Relaxed structures: In2GaP3

One point defect at a time was put into In2GaP3: Ga-on-P antisite (next to 2 Ga and 2 In); In-on-Ga antisite. The perfect cell has 30 atoms. Its lattice was held, and the atoms relaxed.

In2GaP3 (Imm2), relaxed in r2SCAN (VASP):
{"group": "Imm2", "cell": {"a": 4.058, "b": 12.194, "c": 5.767}, "sites": [["Ga", "2b", 0, 0.5, 0.0015], ["In", "4d", 0, 0.164, 0.0002], ["P", "2a", 0, 0, 0.276], ["P", "4d", 0, 0.3413, 0.2359]]}

A neutral Ga-on-P antisite (next to 2 Ga and 2 In) in In2GaP3 (Imm2), 30-atom cell, relaxed in r2SCAN (VASP):
30
Lattice="6.0863 -6.0971 2.8833 -6.0863 -6.0971 -2.8833 8.1151 0 -5.7666" pbc="T T T"
P 4.03 -6.097 -7.354
In 4.042 -8.079 -5.744
In 4.042 -4.115 -5.744
P 6.095 -8.017 -4.255
P 6.095 -4.177 -4.255
P 1.996 -8.026 -4.247
P 10.149 -8.042 -4.228
P 1.996 -4.168 -4.247
P 10.149 -4.153 -4.228
In 2.027 -10.186 -2.903
In 6.081 -10.177 -2.906
Ga -2.079 -6.097 -2.881
Ga 1.924 -6.097 -2.852
Ga 6.203 -6.097 -2.853
Ga 10.204 -6.097 -2.891
In 2.027 -2.008 -2.903
In 6.081 -2.017 -2.906
Ga 4.055 -6.097 -1.686
P -0.086 -6.097 -1.586
P 8.207 -6.097 -1.594
P 12.201 -6.097 -1.587
P 0.014 -10.26 -1.358
P 4.053 -10.275 -1.377
P 0.014 -1.935 -1.358
P 4.053 -1.92 -1.377
In 0.012 -8.096 0.001
In 4.065 -8.142 0.019
In 0.012 -4.098 0.001
In 4.065 -4.052 0.019
Ga 6.086 -6.097 2.872

A neutral Ga-on-P antisite (next to 2 Ga and 2 In) in In2GaP3 (Imm2), 30-atom cell, relaxed in PBEsol (VASP):
30
Lattice="6.0637 -6.0738 2.8717 -6.0637 -6.0738 -2.8717 8.0849 0 -5.7434" pbc="T T T"
P 4.013 -6.074 -7.324
In 4.028 -8.048 -5.722
In 4.028 -4.099 -5.722
P 1.99 -7.995 -4.229
P 6.073 -7.984 -4.238
P 10.111 -8.013 -4.21
P 1.99 -4.153 -4.229
P 6.073 -4.164 -4.238
P 10.111 -4.135 -4.21
In 2.021 -10.146 -2.89
In 6.059 -10.135 -2.896
Ga -2.076 -6.074 -2.869
Ga 10.168 -6.074 -2.876
In 2.021 -2.002 -2.89
In 6.059 -2.012 -2.896
Ga 1.911 -6.074 -2.841
Ga 6.183 -6.074 -2.839
Ga 4.038 -6.074 -1.681
P -0.089 -6.074 -1.576
P 8.178 -6.074 -1.584
P 12.157 -6.074 -1.578
P 0.013 -10.219 -1.355
P 4.041 -10.231 -1.37
P 0.013 -1.928 -1.355
P 4.041 -1.916 -1.37
In 0.013 -8.067 0.001
In 4.048 -8.103 0.015
In 0.013 -4.081 0.001
In 4.048 -4.044 0.015
Ga 6.062 -6.074 2.86

A neutral In-on-Ga antisite in In2GaP3 (Imm2), 30-atom cell, relaxed in r2SCAN (VASP):
30
Lattice="6.0863 -6.0971 2.8833 -6.0863 -6.0971 -2.8833 8.1151 0 -5.7666" pbc="T T T"
In 2.03 -6.097 -8.64
P 4.194 -6.097 -7.287
In 4.094 -8.115 -5.753
In 4.094 -4.079 -5.753
P 2.049 -8.014 -4.266
P 2.049 -4.18 -4.266
P 6.104 -8.041 -4.224
P 10.138 -8.026 -4.238
P 6.104 -4.153 -4.224
P 10.138 -4.168 -4.238
In 2.036 -10.176 -2.924
Ga -1.985 -6.097 -2.895
Ga 2.051 -6.097 -2.896
Ga 6.067 -6.097 -2.89
Ga 10.096 -6.097 -2.882
In 2.036 -2.018 -2.924
In 6.071 -10.183 -2.848
In 6.071 -2.011 -2.848
P 0.032 -6.097 -1.605
P 4.055 -6.097 -1.587
P 8.079 -6.097 -1.596
P 12.045 -6.097 -1.512
P 4.029 -10.263 -1.363
P -0.004 -10.146 -1.443
P -0.004 -2.048 -1.443
P 4.029 -1.932 -1.363
In 0.002 -8.068 0
In 4.027 -8.11 -0.018
In 0.002 -4.126 0
In 4.027 -4.084 -0.018

A neutral In-on-Ga antisite in In2GaP3 (Imm2), 30-atom cell, relaxed in PBEsol (VASP):
30
Lattice="6.0637 -6.0738 2.8717 -6.0637 -6.0738 -2.8717 8.0849 0 -5.7434" pbc="T T T"
In 2.022 -6.074 -8.605
P 4.177 -6.074 -7.258
In 4.078 -8.084 -5.731
In 4.078 -4.063 -5.731
P 2.042 -7.984 -4.249
P 6.081 -8.012 -4.207
P 10.1 -7.997 -4.221
P 2.042 -4.164 -4.249
P 10.1 -4.151 -4.221
P 6.081 -4.135 -4.207
In 2.029 -10.137 -2.914
Ga -1.975 -6.074 -2.881
Ga 2.046 -6.074 -2.879
Ga 6.045 -6.074 -2.878
Ga 10.054 -6.074 -2.869
In 2.029 -2.011 -2.914
In 6.049 -10.144 -2.837
In 6.049 -2.003 -2.837
P 0.033 -6.074 -1.597
P 4.042 -6.074 -1.578
P 8.047 -6.074 -1.588
P 12 -6.074 -1.507
P 4.013 -10.223 -1.358
P -0.004 -10.107 -1.438
P -0.004 -2.041 -1.438
P 4.013 -1.925 -1.358
In 4.012 -8.079 -0.018
In 0.001 -8.038 0
In 0.001 -4.11 0
In 4.012 -4.068 -0.018
